Crystal record: Pb2Sn2TeSe3 (Cm)

This crystal was built from PbSnS2 (P21/m) by replacing S by Se, then replacing 25% of the Se by Te in an ordered pattern.

Method
We optimised the atoms and lattice with plane-wave r2SCAN+rVV10 in VASP, keeping the symmetry. We then ran the hybrid PBE0 (VASP) on the result. For comparison we relaxed it with rev-vdW-DF2 (VASP).

Computing times, on virtual CPUs of a shared Intel Xeon server
Method | k-points | One run
r2SCAN+rVV10 (VASP) | 4×4×3 | 4.7 min on 8 CPUs
rev-vdW-DF2 (VASP) | 4×4×3 | 2.3 min on 12 CPUs
PBE0 (VASP) | 2×2×2 | 3.4 min on 16 CPUs
HSE06 (VASP) | 2×2×2 | 4.6 min on 16 CPUs
G0W0@r2SCAN (VASP) | 2×2×2 | 26 min on 16 CPUs
evGW0@r2SCAN (VASP) | 2×2×1 | 11 min on 16 CPUs
One run is the wall time to compute the 16-atom cell from scratch, at fixed geometry with those k-points, plus any analysis of its bands, orbitals and charges, which differs between methods. Semilocal runs correct the energies, forces and stresses of HSE06 (VASP) for a coarse k-mesh, and a single run's time leaves them out.

The PBE0 k-mesh misses a band edge, which was reached by a step of 0.36 eV along the r2SCAN+rVV10 bands. Spin-orbit coupling is left out of the properties listed below, though the crystal holds Pb and Te. PBE0 is a global hybrid on PBE. PBE0 typically makes a semiconductor's gap 0.5 eV too wide.

Structure
The crystal is monoclinic (Cm). Its primitive cell in extended XYZ format, in Å:
16
Lattice="-6.2994 4.3577 0.2667 -6.2994 -4.3577 0.2667 3.0463 0 8.4045" pbc="T T T"
Se -7.995 -1.089 8.309
Se -7.917 1.106 0.909
Se -1.617 1.073 0.642
Se -3.256 -1.089 3.725
Se -0.048 1.109 4.967
Se -6.347 1.07 5.234
Te -1.767 -1.089 7.905
Te -9.545 -1.089 3.856
Sn -5.416 -1.089 7.484
Sn -5.241 3.268 7.48
Sn -10.477 1.01 1.764
Sn -4.178 1.169 1.497
Pb -6.492 -1.089 3.278
Pb -6.753 3.268 3.314
Pb -2.835 -3.203 5.702
Pb -2.835 1.025 5.702

Properties
Band gap (eV): r2SCAN+rVV10 gives 0.76, rev-vdW-DF2 gives 0.56, PBE0 gives 1.65
Formation energy (eV/atom): r2SCAN+rVV10 gives −0.484, rev-vdW-DF2 gives −0.434
Volume per atom (Å³): r2SCAN+rVV10 gives 29.28, rev-vdW-DF2 gives 29.33
Harmonic-mean electron mass (m_e): r2SCAN+rVV10 gives 0.220

In r2SCAN+rVV10 the gap is indirect; the conduction edge is mainly Sn p and Pb p. The self-consistent evGW0@r2SCAN in the program VASP gives a band gap of 0.76 eV.